Relaxed structures: Cs2NaYCl6

One point defect at a time was put into Cs2NaYCl6: Cl vacancy; Cs vacancy; H interstitial. The perfect cell has 30 atoms. Its lattice was held, and the atoms relaxed.

Cs2NaYCl6 (Fm-3m), relaxed in PBEsol:
{"group": "Fm-3m", "cell": {"a": 10.658}, "sites": [["Cl", "24e", 0, 0, 0.2557], ["Cs", "8c", 0.25, 0.25, 0.25], ["Na", "4a", 0, 0, 0], ["Y", "4b", 0, 0, 0.5]]}

A neutral Cl vacancy in Cs2NaYCl6 (Fm-3m), 30-atom cell, spin-polarized, relaxed in PBEsol:
{"group": "Fmm2", "cell": {"a": 10.658, "b": 31.974, "c": 10.658}, "sites": [["Cl", "4a", 0, 0, 0.5909], ["Cl", "8c", 0, 0.0811, 0.8454], ["Cl", "8c", 0, 0.0851, 0.3259], ["Cl", "8c", 0, 0.1655, 0.5764], ["Cl", "8c", 0, 0.1682, 0.0877], ["Cl", "8c", 0, 0.2481, 0.3343], ["Cl", "8d", 0.2438, 0, 0.8403], ["Cl", "16e", 0.2443, 0.1665, 0.3323], ["Cs", "8b", 0.25, 0.25, 0.0822], ["Cs", "16e", 0.2463, 0.0838, 0.5827], ["Na", "4a", 0, 0, 0.3204], ["Na", "8c", 0, 0.1666, 0.8326], ["Y", "4a", 0, 0, 0.8385], ["Y", "8c", 0, 0.1666, 0.3313]]}

A neutral Cs vacancy in Cs2NaYCl6 (Fm-3m), 30-atom cell, spin-polarized, relaxed in PBEsol:
29
Lattice="5.329 0 5.329 5.329 0 -5.329 0 15.987 5.329" pbc="T T T"
Cl 5.237 5.453 -2.724
Y 5.311 0.008 0.026
Na 10.636 0.065 0.025
Cl 5.347 2.577 0.022
Na 5.32 5.274 0.004
Cl 2.588 5.43 -0.047
Cl 5.271 8.059 0.006
Y 5.312 10.663 0.011
Cl 5.354 13.266 0.019
Cl 8.042 5.501 0.052
Cl 5.517 10.672 2.609
Cs 7.982 2.668 2.682
Cl 5.388 5.47 2.731
Cs 2.643 7.934 2.651
Cs 7.983 8.02 2.655
Cs 2.652 13.312 2.696
Cs 7.973 13.393 2.689
Cl 5.231 15.868 2.753
Cl 2.581 10.602 5.137
Cl 5.282 2.763 5.325
Y 5.313 5.332 5.332
Cl 5.353 7.964 5.345
Na 5.313 10.664 5.339
Cl 5.277 13.363 5.347
Cl 2.708 15.892 5.316
Cl 7.912 15.83 5.408
Cl 8.044 10.694 5.54
Cl 5.39 15.861 7.956
Cl 5.109 10.681 8.071

A neutral H interstitial in Cs2NaYCl6 (Fm-3m), 30-atom cell, spin-polarized, relaxed in PBEsol:
{"group": "C2/m", "cell": {"a": 10.658, "b": 10.658, "c": 16.852, "beta": 108.43}, "sites": [["Cl", "4g", 0, 0.2557, 0], ["Cl", "4i", 0.0788, 0, 0.6712], ["Cl", "4i", 0.0797, 0.5, 0.1628], ["Cl", "4i", 0.0885, 0, 0.1698], ["Cl", "4i", 0.0886, 0.5, 0.6679], ["Cl", "4i", 0.245, 0.5, 0.0013], ["Cl", "4i", 0.2475, 0.5, 0.5044], ["Cl", "8j", 0.1678, 0.2442, 0.3335], ["Cs", "4h", 0, 0.2657, 0.5], ["Cs", "8j", 0.1664, 0.2501, 0.8339], ["H", "2c", 0, 0, 0.5], ["Na", "2a", 0, 0, 0], ["Na", "4i", 0.1687, 0.5, 0.3334], ["Y", "2b", 0, 0.5, 0], ["Y", "4i", 0.1665, 0, 0.3324]]}
